Monoclinic In4Al2P3Sb3 from first principles

In4Al2P3Sb3 was derived from In4Al2P3As3 (Cm; itself made from In2GaAs3 by substitution) by replacing As by Sb.

How was it computed?
The geometry is from PBEsol (420 eV cutoff) under symmetry constraints. Single-point runs followed with the hybrid HSE06+D4. Values from the machine-learned potential PET-OMat-S follow a separate relaxation.

Computing times, on virtual CPUs of a shared Intel Xeon (Granite Rapids) server
Method | k-points | One run
PBEsol | 6×3×6 | 5.3 min on 1 CPU
r2SCAN | 6×3×6 | 5.9 min on 1 CPU
HSE06+D4 | 4×2×4 | 26 min on 2 CPUs
PET-OMat-S | n/a | under 1 s on 1 CPU
One run is the wall time to compute the 12-atom cell from scratch, at fixed geometry with those k-points, plus any analysis of its bands, orbitals and charges, which differs between methods.

The formation energy's elemental references include orthorhombic P.

What does the calculation predict?
Method | Band gap (eV) | Formation energy (eV/atom) | Volume per atom (Å³) | Bulk modulus (GPa)
PBEsol | 0.13 | −0.148 | 27.83 | 57
HSE06+D4 | 0.81 | n/a | n/a | n/a
PET-OMat-S | n/a | −0.182 | 29.00 | 50

The PBEsol gap is so narrow that the bands may be crossed or inverted.

What is known of its stability?
At 0 K, PBEsol finds no imaginary vibration at the zone centre.

Where are the atoms?
{"space_group": "Cm (No. 8)", "abc_angstrom": [18.652, 4.309, 8.538], "angles": [90, 103.23, 90], "sites": [["Al", "2a", 0.9861, 0, 0.9965], ["Al", "2a", 0.9907, 0, 0.491], ["P", "2a", 0.9237, 0, 0.7061], ["P", "2a", 0.2562, 0, 0.3784], ["P", "2a", 0.9201, 0, 0.2148], ["Sb", "2a", 0.2547, 0, 0.8765], ["Sb", "2a", 0.574, 0, 0.5274], ["Sb", "2a", 0.5707, 0, 0.0462], ["In", "2a", 0.6607, 0, 0.8325], ["In", "2a", 0.3439, 0, 0.6571], ["In", "2a", 0.6773, 0, 0.3383], ["In", "2a", 0.3419, 0, 0.1852]]}